Relaxed structures: TiNbCN

Shear strain was applied to TiNbCN between [1-100] and [0001]. The strain is the decrease of the right angle between them, in hundredths of a radian. Only the atoms relaxed in the strained cells.

TiNbCN (R3m), +1.12% shear strain between [1-100] and [0001], relaxed in PBE (VASP):
{"group": "Cm", "cell": {"a": 5.349, "b": 3.088, "c": 5.367, "beta": 108.76}, "sites": [["C", "2a", 0.2528, 0, 0.7592], ["N", "2a", 0.2481, 0.5, 0.2428], ["Nb", "2a", 0.0039, 0.5, 0.5076], ["Ti", "2a", 0.4951, 0.5, 0.9904]]}

TiNbCN (R3m), +2.25% shear strain between [1-100] and [0001], relaxed in PBE (VASP):
{"group": "Cm", "cell": {"a": 5.349, "b": 3.088, "c": 5.348, "beta": 108.18}, "sites": [["C", "2a", 0.2526, 0, 0.7591], ["N", "2a", 0.2486, 0.5, 0.2429], ["Nb", "2a", 0.0053, 0.5, 0.5077], ["Ti", "2a", 0.4934, 0.5, 0.9903]]}

TiNbCN (R3m), +3.38% shear strain between [1-100] and [0001], relaxed in PBE (VASP):
{"group": "Cm", "cell": {"a": 5.35, "b": 3.088, "c": 5.329, "beta": 107.6}, "sites": [["C", "2a", 0.2524, 0, 0.7591], ["N", "2a", 0.2492, 0.5, 0.243], ["Nb", "2a", 0.0068, 0.5, 0.5078], ["Ti", "2a", 0.4916, 0.5, 0.99]]}
